Relaxed structures: Cu2GaAlSe4

One point defect at a time was put into Cu2GaAlSe4: Ga-on-Al antisite; Se vacancy. The perfect cell has 32 atoms. Its lattice was held, and the atoms relaxed.

A neutral Ga-on-Al antisite in Cu2GaAlSe4 (I-4), 32-atom cell, relaxed in PBEsol (VASP):
{"group": "I-4", "cell": {"a": 7.876, "c": 22.109}, "sites": [["Al", "2b", 0, 0, 0.5], ["Al", "2c", 0, 0.5, 0.25], ["Al", "2d", 0, 0.5, 0.75], ["Cu", "4e", 0, 0, 0.2497], ["Cu", "4f", 0, 0.5, 0.0005], ["Cu", "8g", 0.2494, 0.7504, 0.6253], ["Ga", "2a", 0, 0, 0], ["Ga", "8g", 0.2497, 0.2502, 0.1249], ["Se", "8g", 0.0029, 0.748, 0.562], ["Se", "8g", 0.0029, 0.2479, 0.3119], ["Se", "8g", 0.003, 0.2485, 0.8122], ["Se", "8g", 0.0045, 0.7464, 0.0627]]}

A neutral Se vacancy in Cu2GaAlSe4 (I-4), 32-atom cell, relaxed in PBEsol (VASP):
31
Lattice="5.5694 -5.5694 0 5.5694 5.5694 0 0 5.5694 11.0546" pbc="T T T"
Cu 5.479 0.106 0.036
Cu 5.21 5.182 0.328
Se 3.968 1.528 1.195
Se 6.849 -1.351 1.347
Se 9.789 1.43 1.412
Se 6.989 4.146 1.377
Cu 5.452 2.79 2.635
Ga 2.782 0.081 2.745
Cu 5.612 -2.761 2.837
Ga 8.321 -0.008 2.756
Se 4.178 -1.346 4.147
Se 6.887 1.461 4.078
Se 1.445 1.463 4.239
Se 4.185 4.161 4.15
Cu 8.287 2.836 5.458
Al 5.537 0.089 5.555
Al 5.599 5.552 5.552
Cu 2.93 2.777 5.674
Se 4.109 6.978 6.839
Se 1.344 4.145 6.865
Se 7.033 4.217 6.942
Se 4.424 1.536 7.104
Cu 3.142 5.145 7.915
Cu 8.424 5.697 8.184
Ga 5.533 8.325 8.309
Ga 6.088 2.713 8.751
Se 9.644 4.19 9.625
Se 4.252 4.163 9.695
Se 6.966 6.926 9.672
Al 7.978 2.801 10.754
Al 2.81 2.778 11.009
